Crystal record: MgCd2TeS2 (Cc)

This crystal was modelled from MgCd2Se3 (Imm2; itself made from CdSe by substitution) by replacing Se by S, then replacing 33.3% of the S by Te in an ordered pattern.

r2SCAN: meta-GGA DFT (VASP), gave the structure
PBE0@PBE: hybrid DFT (GPAW), at the r2SCAN geometry
PBEsol: plane-wave DFT (VASP), relaxed for itself

Computing times, on virtual CPUs of a shared server
Method | k-points | One run
r2SCAN (VASP) | 5×4×5 | not given
PBEsol (VASP) | 5×4×5 | not given
PBE0@PBE (GPAW) | 3×2×3 | 5.2 min on 4 CPUs
One run is the wall time to compute the 12-atom cell from scratch, at fixed geometry with those k-points, plus any analysis of its bands, orbitals and charges, which differs between methods.

Spin-orbit coupling is left out of the properties listed below, though the crystal holds Te. The formation energy's elemental references include the S8 molecule.

The crystal is monoclinic (Cc). Its primitive cell in extended XYZ format, in Å:
12
Lattice="-4.2693 0 -6.0009 -4.2605 0 5.9946 -2.1346 6.427 -3.0005" pbc="T T T"
Mg -4.26 0.218 -5.864
Mg -6.39 6.209 -2.866
S -8.531 6.337 -1.614
S -2.131 0.09 1.389
S -8.528 2.092 -1.46
S -6.398 4.335 -4.457
Te -4.278 2.059 -1.446
Te -6.408 4.368 1.551
Cd -6.544 2.159 -3.095
Cd -6.251 1.925 2.954
Cd -4.414 4.268 -6.092
Cd -4.121 4.502 -0.043

Method | Band gap (eV) | Formation energy (eV/atom) | Volume per atom (Å³) | Harmonic-mean electron mass (m_e)
r2SCAN | 1.79 | −0.946 | 27.40 | 0.176
PBE0@PBE | 2.78 | n/a | n/a | n/a
PBEsol | 1.27 | −0.751 | 26.85 | 0.140

In r2SCAN the gap is nearly direct in this ordered cell; the valence edge is mainly Te p and S p; the conduction edge is mainly Cd s and S s.

At 0 K, the machine-learned potential PET-MAD-S 1.6 finds no imaginary vibration at the zone centre. Its r2SCAN energy of mixing from MgCd2S3 and MgCd2Te3 in the Imm2 structure is +18 meV/atom.